Computed properties of ScPtCd (I4mm)

ScPtCd was modelled from ScPtAu (I4mm) by replacing Au by Cd.

We optimised the atoms and lattice with plane-wave r2SCAN in our DFT code, keeping the symmetry. For comparison we relaxed it with PBEsol (our DFT code).

Computing times, on virtual CPUs of a shared AMD EPYC server
Method | k-points | One run
r2SCAN (our DFT code) | 10×10×10 | 23 s on 1 CPU
r2SCAN (VASP) | 10×10×10 | not given
PBEsol (our DFT code) | 10×10×10 | 16 s on 1 CPU
TM (VASP) | 10×10×10 | not given
SCAN (GPAW) | 10×10×10 | not given
HSE06 (our DFT code) | 8×8×8 | 59 s on 2 CPUs
HISS (our DFT code) | 8×8×8 | 62 s on 2 CPUs
One run is the wall time to compute the 3-atom cell from scratch, at fixed geometry with those k-points, plus any analysis of its bands, orbitals and charges, which differs between methods.

The plasma energy is the unscreened one, from the bands' slopes on the Fermi surface, which was sampled on a fine grid of its own, and not on the k-mesh. It is not the plasmon's energy, which is shifted by transitions between bands. Among metals that have been measured, Drude fits to optical data mostly come within 10% of such values for simple and noble metals. They are up to about 40% lower for transition metals and their compounds, and lower still for strongly correlated ones. The mean over directions is a root mean square, and can be far from the value in any one direction: here the values in the basal plane and along c differ by a factor of up to 1.8. Spin-orbit coupling can matter with Pt: in tests on metals with 5d elements, it lowered the plasma energy by 5% typically and 17% at most. The product ρλ of resistivity and mean free path follows from the Fermi surface alone, which was sampled on a fine grid of its own, and not on the k-mesh. It assumes one mean free path λ for all electrons, and gives neither ρ nor λ by itself. The smaller it is, the less resistivity a thin film's or wire's surfaces add. As a guide to real films it is rough: among metals that have been measured, fits to resistivity against thickness match it for some, and are larger for most, at times tenfold. The mean over directions is a harmonic one, and can be far from the value in any one direction: here the values in the basal plane and along c differ by a factor of up to 2.8. Spin-orbit coupling can matter with Pt: in tests on W and Pt, it raised ρλ by 10 to 25%.

data_ScPtCd
_symmetry_space_group_name_H-M 'I4mm'
_symmetry_Int_Tables_number 107
_cell_length_a 3.5
_cell_length_b 3.5
_cell_length_c 9.066
_cell_angle_alpha 90
_cell_angle_beta 90
_cell_angle_gamma 90
loop_
_atom_site_label
_atom_site_fract_x
_atom_site_fract_y
_atom_site_fract_z
Sc1 0 0 0.0075
Pt1 0 0 0.6468
Cd1 0 0 0.3215

Method | Formation energy (eV/atom) | Volume per atom (Å³) | Drude plasma energy (mean over directions), in eV | Resistivity times mean free path, ρλ (mean over directions), in 10⁻¹⁶ Ω m²
r2SCAN | −0.864 | 18.51 | 4.03 | 19.9
PBEsol | −0.796 | 18.04 | 3.88 | 19.6

It has no band gap in r2SCAN. It has none in HSE06 or HISS either.

At 0 K, PBEsol finds an imaginary vibration in a supercell of 192 atoms, which may only come from too few k-points.